Lu2TaNbO8 (I-4m2)

Lu2TaNbO8 was derived from DyNbO4 (I41/amd) by replacing Dy by Lu, then replacing 50% of the Nb by Ta in an ordered pattern.

Method
r2SCAN: meta-GGA DFT (VASP), gave the structure
HSE06@PBE: hybrid DFT (GPAW), at the r2SCAN geometry
PBEsol: plane-wave DFT (VASP), relaxed for itself
MACE-MPA-0: machine-learned potential, relaxed for itself

Computing times, on virtual CPUs of a shared server
Method | k-points | One run
r2SCAN (VASP) | 6×6×6 | not given
r2SCAN (GPAW) | 6×6×6 | 22 min on 8 CPUs
PBEsol (VASP) | 6×6×6 | not given
SCAN (GPAW) | 6×6×6 | 24 min on 8 CPUs
HSE06@PBE (GPAW) | 3×3×3 | 7.7 min on 4 CPUs
MACE-MPA-0 | n/a | under 1 s on 1 CPU
One run is the wall time to compute the 12-atom cell from scratch, at fixed geometry with those k-points, plus any analysis of its bands, orbitals and charges, which differs between methods.

Structure
{"space_group": "I-4m2 (No. 119)", "abc_angstrom": [7.159, 7.159, 6.617], "angles": [90, 90, 90], "sites": [["O", "8i", 0.1953, 0, 0.1827], ["O", "8i", 0, 0.3054, 0.4323], ["Ta", "2a", 0, 0, 0], ["Nb", "2c", 0, 0.5, 0.25], ["Lu", "2d", 0.5, 0, 0.25], ["Lu", "2b", 0, 0, 0.5]]}

Lu has 8 O at 2.23 to 2.52 Å; Ta has 4 O at 1.85 Å; Nb has 4 O at 1.84 Å.

Properties
Property | Method and value
Band gap (eV) | r2SCAN gives 4.71, HSE06@PBE gives 6.02, PBEsol gives 4.19
Formation energy (eV/atom) | r2SCAN gives −3.371, PBEsol gives −3.135, MACE-MPA-0 gives −3.272
Volume per atom (Å³) | r2SCAN gives 14.13, PBEsol gives 13.97, MACE-MPA-0 gives 14.37
Harmonic-mean electron mass (m_e) | PBEsol gives 0.759
Harmonic-mean hole mass (m_e) | PBEsol gives 1.49

In r2SCAN the gap is direct; the valence edge is mainly O p.

Stability
At 0 K, MACE-MPA-0 finds it unstable against strain.